Y2Mn5Co12 (R-3m)

The starting structure is Materials Project mp-1188794.

Method
VASP relaxed the atoms and the lattice in PBE, with PBE PAW potentials (Mn_pv, Co, Y_sv), a 520 eV cutoff, Gaussian smearing of 0.1 eV and 4×4×4 k-points along the computed cell's own vectors. The spins are collinear and spin–orbit coupling is left out, so no moment has an orbital part. An atom's moment is the part within a sphere round it, so the atoms' moments needn't add up to the cell's. In a test, such moments on V to Ni lay typically 0.2 to 0.4 μB from measured ordered moments.

Computing times, on virtual CPUs of a shared Intel Xeon server
Method | k-points | Work | Runs | Total CPU time
PBE (VASP) | 4×4×4 | 1 cell of 19 atoms, relaxed | 4 | 2 h
A total includes any relaxation, mostly from another method's geometry, and further runs for band edges, spin states, other properties or references, whose cells and meshes can differ.

The PBE formation energy is against the pure elements, each relaxed by the same method, and has no fitted corrections. In a test on known compounds, such values lay typically 0.05 eV per atom from measured enthalpies, and over 0.18 in one case of ten. It doesn't show whether the crystal is stable against other compounds.

Results
Net spin moment of the 19-atom cell: PBE gives 17.33 μB
Formation energy: PBE gives −0.030 eV/atom
Volume: PBE gives 12.50 Å³ per atom

In PBE the state given has parallel spins, and no gap or one of under 0.1 eV. Its spins started with sizes of 4 μB on Mn and 2.5 μB on Co. The crystal was relaxed from a start with parallel spins. No other order was tried, so the true one is left open. The relaxation kept the symmetry of the atoms and their starting spins. Any distortions of under 0.02 Å were then averaged out.

Structure
The crystal is trigonal (R-3m). Its 19-atom cell in extended XYZ format, in Å:
19
Lattice="4.1277 2.3832 4.0252 -4.1277 2.3832 4.0252 0 -4.7663 4.0252" pbc="T T T"
Mn 0 -2.383 2.013
Mn -2.064 1.192 2.013
Mn 2.064 1.192 2.013
Mn 0 0 10.978
Mn 0 0 1.098
Co -1.73 2.383 4.025
Co 2.929 0.307 4.025
Co -1.199 -2.69 4.025
Co 1.199 -2.69 4.025
Co -2.929 0.307 4.025
Co 1.73 2.383 4.025
Co 0 -2.45 6.208
Co -2.122 1.225 6.208
Co 2.122 1.225 6.208
Co 0 2.45 5.868
Co 2.122 -1.225 5.868
Co -2.122 -1.225 5.868
Y 0 0 7.876
Y 0 0 4.2

Spin moments in μB, in the same order of atoms:
PBE: 0.85 0.85 0.85 1.01 1.01 1.18 1.18 1.18 1.18 1.18 1.18 1.06 1.06 1.06 1.06 1.06 1.06 −0.21 −0.21